Relaxed structures: Al6C3N2

In Al6C3N2, one Al atom in 24 (next to 1 C and 3 N) was replaced by Si, Zn or Sn. All runs used one cell of 44 atoms, in which the atoms and the lattice relaxed.

Al6C3N2 (R-3m), relaxed in r2SCAN+D3(BJ):
{"group": "R-3m", "cell": {"a": 3.245, "c": 40.111}, "sites": [["Al", "6c", 0, 0, 0.0872], ["Al", "6c", 0, 0, 0.1893], ["Al", "6c", 0, 0, 0.3087], ["C", "3a", 0, 0, 0], ["C", "6c", 0, 0, 0.1349], ["N", "6c", 0, 0, 0.2636]]}

Al6C3N2 (R-3m), relaxed in HSEsol:
{"group": "R-3m", "cell": {"a": 3.24, "c": 40.065}, "sites": [["Al", "6c", 0, 0, 0.0873], ["Al", "6c", 0, 0, 0.1893], ["Al", "6c", 0, 0, 0.3086], ["C", "3a", 0, 0, 0], ["C", "6c", 0, 0, 0.1349], ["N", "6c", 0, 0, 0.2636]]}

Si substituting for Al (next to 1 C and 3 N) in Al6C3N2 (R-3m), 1 in 24, spin-polarized, relaxed in r2SCAN:
{"group": "R3m", "cell": {"a": 6.503, "c": 40.034}, "sites": [["Al", "3a", 0, 0, 0.1923], ["Al", "3a", 0, 0, 0.3094], ["Al", "3a", 0, 0, 0.6902], ["Al", "3a", 0, 0, 0.8111], ["Al", "3a", 0, 0, 0.9132], ["Al", "9b", 0.0009, 0.5004, 0.8107], ["Al", "9b", 0.0034, 0.5017, 0.309], ["Al", "9b", 0.1671, 0.3341, 0.5229], ["Al", "9b", 0.1674, 0.3348, 0.2467], ["Al", "9b", 0.1674, 0.3348, 0.0239], ["Al", "9b", 0.1701, 0.3403, 0.4206], ["C", "3a", 0, 0, 0.1313], ["C", "3a", 0, 0, 0.865], ["C", "3a", 0, 0, 0.9996], ["C", "9b", 0, 0.5, 0.1349], ["C", "9b", 0.0003, 0.5002, 0.8648], ["C", "9b", 0.1667, 0.3334, 0.3336], ["N", "3a", 0, 0, 0.2636], ["N", "3a", 0, 0, 0.7361], ["N", "9b", 0.0003, 0.5001, 0.2633], ["N", "9b", 0.0204, 0.5102, 0.7367], ["Si", "3a", 0, 0, 0.0867]]}

Si substituting for Al (next to 1 C and 3 N) in Al6C3N2 (R-3m), 1 in 24, spin-polarized, relaxed in PBEsol:
{"group": "R3m", "cell": {"a": 6.51, "c": 40.085}, "sites": [["Al", "3a", 0, 0, 0.1907], ["Al", "3a", 0, 0, 0.3077], ["Al", "3a", 0, 0, 0.5868], ["Al", "3a", 0, 0, 0.689], ["Al", "3a", 0, 0, 0.8097], ["Al", "9b", 0.0005, 0.5002, 0.8094], ["Al", "9b", 0.0008, 0.5004, 0.3104], ["Al", "9b", 0.0014, 0.5007, 0.5867], ["Al", "9b", 0.0064, 0.5032, 0.4128], ["Al", "9b", 0.1672, 0.3344, 0.0226], ["Al", "9b", 0.1681, 0.3362, 0.5244], ["C", "3a", 0, 0, 0.3686], ["C", "3a", 0, 0, 0.5004], ["C", "3a", 0, 0, 0.635], ["C", "9b", 0.1667, 0.3334, 0.833], ["C", "9b", 0.1667, 0.3335, 0.9686], ["C", "9b", 0.1667, 0.3335, 0.6984], ["N", "3a", 0, 0, 0.2367], ["N", "3a", 0, 0, 0.7637], ["N", "9b", 0.1668, 0.3336, 0.5701], ["N", "9b", 0.1769, 0.3539, 0.0965], ["Si", "3a", 0, 0, 0.4133]]}

Si substituting for Al (next to 1 C and 3 N) in Al6C3N2 (R-3m), 1 in 24, spin-polarized, relaxed in r2SCAN+D3(BJ):
{"group": "R3m", "cell": {"a": 6.481, "c": 39.891}, "sites": [["Al", "3a", 0, 0, 0.1922], ["Al", "3a", 0, 0, 0.3094], ["Al", "3a", 0, 0, 0.6902], ["Al", "3a", 0, 0, 0.8111], ["Al", "3a", 0, 0, 0.9132], ["Al", "9b", 0.0007, 0.5004, 0.8108], ["Al", "9b", 0.0034, 0.5017, 0.309], ["Al", "9b", 0.1671, 0.3341, 0.5229], ["Al", "9b", 0.1673, 0.3347, 0.2467], ["Al", "9b", 0.1675, 0.335, 0.0239], ["Al", "9b", 0.17, 0.34, 0.4206], ["C", "3a", 0, 0, 0.1314], ["C", "3a", 0, 0, 0.865], ["C", "3a", 0, 0, 0.9996], ["C", "9b", 0, 0.5, 0.1349], ["C", "9b", 0.0003, 0.5001, 0.8648], ["C", "9b", 0.1667, 0.3334, 0.3336], ["N", "3a", 0, 0, 0.2635], ["N", "3a", 0, 0, 0.7361], ["N", "9b", 0.0002, 0.5001, 0.2633], ["N", "9b", 0.0202, 0.5101, 0.7368], ["Si", "3a", 0, 0, 0.0868]]}

Zn substituting for Al (next to 1 C and 3 N) in Al6C3N2 (R-3m), 1 in 24, relaxed in r2SCAN:
{"group": "R3m", "cell": {"a": 6.52, "c": 40.369}, "sites": [["Al", "3a", 0, 0, 0.1914], ["Al", "3a", 0, 0, 0.31], ["Al", "3a", 0, 0, 0.4134], ["Al", "3a", 0, 0, 0.6888], ["Al", "3a", 0, 0, 0.809], ["Al", "9b", 0, 0.5, 0.809], ["Al", "9b", 0.0052, 0.5026, 0.586], ["Al", "9b", 0.1667, 0.3333, 0.6435], ["Al", "9b", 0.1668, 0.3335, 0.0224], ["Al", "9b", 0.1669, 0.3337, 0.7469], ["Al", "9b", 0.1671, 0.3343, 0.5249], ["C", "3a", 0, 0, 0.3653], ["C", "3a", 0, 0, 0.5], ["C", "3a", 0, 0, 0.6374], ["C", "9b", 0.1667, 0.3334, 0.9681], ["C", "9b", 0.1672, 0.3344, 0.8329], ["C", "9b", 0.1673, 0.3346, 0.699], ["N", "3a", 0, 0, 0.2364], ["N", "3a", 0, 0, 0.7638], ["N", "9b", 0.1671, 0.3341, 0.0972], ["N", "9b", 0.176, 0.352, 0.5692], ["Zn", "3a", 0, 0, 0.5874]]}

Zn substituting for Al (next to 1 C and 3 N) in Al6C3N2 (R-3m), 1 in 24, relaxed in PBEsol:
{"group": "R3m", "cell": {"a": 6.524, "c": 40.403}, "sites": [["Al", "3a", 0, 0, 0.191], ["Al", "3a", 0, 0, 0.3112], ["Al", "3a", 0, 0, 0.5867], ["Al", "3a", 0, 0, 0.69], ["Al", "3a", 0, 0, 0.8086], ["Al", "9b", 0, 0.5, 0.3109], ["Al", "9b", 0.0001, 0.5, 0.191], ["Al", "9b", 0.0004, 0.5002, 0.5864], ["Al", "9b", 0.0008, 0.5004, 0.8083], ["Al", "9b", 0.1667, 0.3334, 0.0234], ["Al", "9b", 0.169, 0.338, 0.7473], ["C", "3a", 0, 0, 0.3629], ["C", "3a", 0, 0, 0.5], ["C", "3a", 0, 0, 0.6348], ["C", "9b", 0.0001, 0.5001, 0.3652], ["C", "9b", 0.0011, 0.5005, 0.5004], ["C", "9b", 0.0011, 0.5005, 0.6344], ["N", "3a", 0, 0, 0.2363], ["N", "3a", 0, 0, 0.7634], ["N", "9b", 0.0008, 0.5004, 0.2364], ["N", "9b", 0.0174, 0.5087, 0.7638], ["Zn", "3a", 0, 0, 0.4127]]}

Zn substituting for Al (next to 1 C and 3 N) in Al6C3N2 (R-3m), 1 in 24, relaxed in r2SCAN+D3(BJ):
{"group": "R3m", "cell": {"a": 6.497, "c": 40.23}, "sites": [["Al", "3a", 0, 0, 0.1914], ["Al", "3a", 0, 0, 0.31], ["Al", "3a", 0, 0, 0.4133], ["Al", "3a", 0, 0, 0.6888], ["Al", "3a", 0, 0, 0.809], ["Al", "9b", 0, 0.5, 0.3101], ["Al", "9b", 0, 0.5, 0.809], ["Al", "9b", 0.005, 0.5025, 0.5861], ["Al", "9b", 0.1667, 0.3335, 0.0224], ["Al", "9b", 0.1669, 0.3337, 0.7469], ["Al", "9b", 0.1671, 0.3343, 0.525], ["C", "3a", 0, 0, 0.3653], ["C", "3a", 0, 0, 0.5], ["C", "3a", 0, 0, 0.6373], ["C", "9b", 0.1667, 0.3334, 0.9681], ["C", "9b", 0.1672, 0.3344, 0.8329], ["C", "9b", 0.1673, 0.3346, 0.699], ["N", "3a", 0, 0, 0.2365], ["N", "3a", 0, 0, 0.7638], ["N", "9b", 0.1671, 0.3341, 0.0971], ["N", "9b", 0.1759, 0.3519, 0.5693], ["Zn", "3a", 0, 0, 0.5873]]}

Zn substituting for Al (next to 1 C and 3 N) in Al6C3N2 (R-3m), 1 in 24, relaxed in HSE06:
{"group": "R3m", "cell": {"a": 6.513, "c": 40.334}, "sites": [["Al", "3a", 0, 0, 0.1914], ["Al", "3a", 0, 0, 0.3099], ["Al", "3a", 0, 0, 0.4134], ["Al", "3a", 0, 0, 0.6888], ["Al", "3a", 0, 0, 0.809], ["Al", "9b", 0, 0.5, 0.3101], ["Al", "9b", 0.0055, 0.5027, 0.586], ["Al", "9b", 0.1667, 0.3334, 0.1423], ["Al", "9b", 0.1668, 0.3336, 0.0224], ["Al", "9b", 0.1669, 0.3338, 0.7469], ["Al", "9b", 0.1674, 0.3347, 0.525], ["C", "3a", 0, 0, 0.3653], ["C", "3a", 0, 0, 0.5], ["C", "3a", 0, 0, 0.6374], ["C", "9b", 0.1667, 0.3334, 0.9681], ["C", "9b", 0.1672, 0.3344, 0.8328], ["C", "9b", 0.1673, 0.3347, 0.699], ["N", "3a", 0, 0, 0.2364], ["N", "3a", 0, 0, 0.7638], ["N", "9b", 0.1671, 0.3341, 0.0972], ["N", "9b", 0.1762, 0.3524, 0.5692], ["Zn", "3a", 0, 0, 0.5872]]}

Sn substituting for Al (next to 1 C and 3 N) in Al6C3N2 (R-3m), 1 in 24, spin-polarized, relaxed in r2SCAN:
{"group": "R3m", "cell": {"a": 6.55, "c": 40.327}, "sites": [["Al", "3a", 0, 0, 0.1917], ["Al", "3a", 0, 0, 0.3084], ["Al", "3a", 0, 0, 0.5863], ["Al", "3a", 0, 0, 0.6891], ["Al", "3a", 0, 0, 0.8099], ["Al", "9b", 0.0014, 0.5007, 0.5864], ["Al", "9b", 0.0022, 0.5011, 0.3092], ["Al", "9b", 0.006, 0.503, 0.6875], ["Al", "9b", 0.0063, 0.5032, 0.811], ["Al", "9b", 0.1667, 0.3334, 0.7466], ["Al", "9b", 0.1675, 0.335, 0.5245], ["C", "3a", 0, 0, 0.3622], ["C", "3a", 0, 0, 0.5], ["C", "3a", 0, 0, 0.6344], ["C", "9b", 0.0002, 0.5001, 0.3653], ["C", "9b", 0.0009, 0.5005, 0.5009], ["C", "9b", 0.0011, 0.5005, 0.6346], ["N", "3a", 0, 0, 0.237], ["N", "3a", 0, 0, 0.7641], ["N", "9b", 0.0002, 0.5001, 0.2366], ["N", "9b", 0.0184, 0.5092, 0.7653], ["Sn", "3a", 0, 0, 0.413]]}

Sn substituting for Al (next to 1 C and 3 N) in Al6C3N2 (R-3m), 1 in 24, spin-polarized, relaxed in PBEsol:
{"group": "R3m", "cell": {"a": 6.554, "c": 40.393}, "sites": [["Al", "3a", 0, 0, 0.1917], ["Al", "3a", 0, 0, 0.3082], ["Al", "3a", 0, 0, 0.6902], ["Al", "3a", 0, 0, 0.8109], ["Al", "3a", 0, 0, 0.9136], ["Al", "9b", 0.0013, 0.5006, 0.3088], ["Al", "9b", 0.1668, 0.3335, 0.4201], ["Al", "9b", 0.1674, 0.3348, 0.2469], ["Al", "9b", 0.1678, 0.3355, 0.5241], ["Al", "9b", 0.1695, 0.3391, 0.0225], ["Al", "9b", 0.1696, 0.3391, 0.1458], ["C", "3a", 0, 0, 0.1378], ["C", "3a", 0, 0, 0.8656], ["C", "3a", 0, 0, 0.9999], ["C", "9b", 0.1668, 0.3336, 0.4681], ["C", "9b", 0.1671, 0.3341, 0.3324], ["C", "9b", 0.1672, 0.3344, 0.1987], ["N", "3a", 0, 0, 0.2628], ["N", "3a", 0, 0, 0.7361], ["N", "9b", 0.1668, 0.3335, 0.5966], ["N", "9b", 0.1762, 0.3524, 0.0682], ["Sn", "3a", 0, 0, 0.087]]}

Sn substituting for Al (next to 1 C and 3 N) in Al6C3N2 (R-3m), 1 in 24, spin-polarized, relaxed in r2SCAN+D3(BJ):
{"group": "R3m", "cell": {"a": 6.527, "c": 40.19}, "sites": [["Al", "3a", 0, 0, 0.1917], ["Al", "3a", 0, 0, 0.3084], ["Al", "3a", 0, 0, 0.5863], ["Al", "3a", 0, 0, 0.689], ["Al", "3a", 0, 0, 0.8099], ["Al", "9b", 0, 0.5, 0.4133], ["Al", "9b", 0.0014, 0.5007, 0.5864], ["Al", "9b", 0.0022, 0.5011, 0.3093], ["Al", "9b", 0.006, 0.503, 0.6875], ["Al", "9b", 0.0064, 0.5032, 0.811], ["Al", "9b", 0.1675, 0.3351, 0.5245], ["C", "3a", 0, 0, 0.3622], ["C", "3a", 0, 0, 0.5], ["C", "3a", 0, 0, 0.6344], ["C", "9b", 0.0003, 0.5001, 0.3653], ["C", "9b", 0.0009, 0.5005, 0.5009], ["C", "9b", 0.0011, 0.5005, 0.6346], ["N", "3a", 0, 0, 0.237], ["N", "3a", 0, 0, 0.7641], ["N", "9b", 0.0002, 0.5001, 0.2366], ["N", "9b", 0.0185, 0.5092, 0.7653], ["Sn", "3a", 0, 0, 0.413]]}
